Relaxed structures: Au5AgGa

One point defect at a time was put into Au5AgGa: Ag vacancy; Ga-on-Ag antisite; Au vacancy (12-fold site). The perfect cell has 28 atoms. Its lattice was held, and the atoms relaxed.

Au5AgGa (P4/mmm), relaxed in PBEsol:
{"group": "P4/mmm", "cell": {"a": 4.114, "c": 7.241}, "sites": [["Ag", "1a", 0, 0, 0], ["Au", "1c", 0.5, 0.5, 0], ["Au", "4i", 0, 0.5, 0.2815], ["Ga", "1d", 0.5, 0.5, 0.5]]}

A neutral Ag vacancy in Au5AgGa (P4/mmm), 28-atom cell, relaxed in r2SCAN:
{"group": "I4/mmm", "cell": {"a": 8.34, "c": 14.491}, "sites": [["Ag", "2b", 0, 0, 0.5], ["Ag", "4c", 0, 0.5, 0], ["Au", "8h", 0.2458, 0.2458, 0], ["Au", "16n", 0, 0.2449, 0.1394], ["Au", "16n", 0, 0.251, 0.3593], ["Ga", "8f", 0.25, 0.25, 0.25]]}

A neutral Ag vacancy in Au5AgGa (P4/mmm), 28-atom cell, relaxed in PBEsol:
{"group": "I4/mmm", "cell": {"a": 8.228, "c": 14.482}, "sites": [["Ag", "2b", 0, 0, 0.5], ["Ag", "4c", 0, 0.5, 0], ["Au", "8h", 0.2459, 0.2459, 0], ["Au", "16n", 0, 0.2455, 0.1387], ["Au", "16n", 0, 0.2509, 0.3604], ["Ga", "8f", 0.25, 0.25, 0.25]]}

A neutral Ga-on-Ag antisite in Au5AgGa (P4/mmm), 28-atom cell, relaxed in r2SCAN:
{"group": "I4/mmm", "cell": {"a": 8.34, "c": 14.491}, "sites": [["Ag", "2b", 0, 0, 0.5], ["Ag", "4c", 0, 0.5, 0], ["Au", "8h", 0.248, 0.248, 0], ["Au", "16n", 0, 0.2478, 0.1412], ["Au", "16n", 0, 0.2503, 0.3585], ["Ga", "2a", 0, 0, 0], ["Ga", "8f", 0.25, 0.25, 0.25]]}

A neutral Ga-on-Ag antisite in Au5AgGa (P4/mmm), 28-atom cell, relaxed in PBEsol:
{"group": "I4/mmm", "cell": {"a": 8.228, "c": 14.482}, "sites": [["Ag", "2b", 0, 0, 0.5], ["Ag", "4c", 0, 0.5, 0], ["Au", "8h", 0.2477, 0.2477, 0], ["Au", "16n", 0, 0.2486, 0.1406], ["Au", "16n", 0, 0.25, 0.3597], ["Ga", "2a", 0, 0, 0], ["Ga", "8f", 0.25, 0.25, 0.25]]}

A neutral Au vacancy (12-fold site) in Au5AgGa (P4/mmm), 28-atom cell, relaxed in r2SCAN:
{"group": "I4/mmm", "cell": {"a": 8.34, "c": 14.491}, "sites": [["Ag", "8h", 0.2419, 0.2419, 0.5], ["Au", "2a", 0, 0, 0], ["Au", "4c", 0, 0.5, 0], ["Au", "16n", 0, 0.2476, 0.3591], ["Au", "16n", 0, 0.25, 0.1395], ["Ga", "4d", 0, 0.5, 0.25], ["Ga", "4e", 0, 0, 0.2506]]}

A neutral Au vacancy (12-fold site) in Au5AgGa (P4/mmm), 28-atom cell, relaxed in PBEsol:
{"group": "I4/mmm", "cell": {"a": 8.228, "c": 14.482}, "sites": [["Ag", "8h", 0.2429, 0.2429, 0.5], ["Au", "2a", 0, 0, 0], ["Au", "4c", 0, 0.5, 0], ["Au", "16n", 0, 0.2475, 0.3602], ["Au", "16n", 0, 0.2502, 0.1387], ["Ga", "4d", 0, 0.5, 0.25], ["Ga", "4e", 0, 0, 0.2502]]}
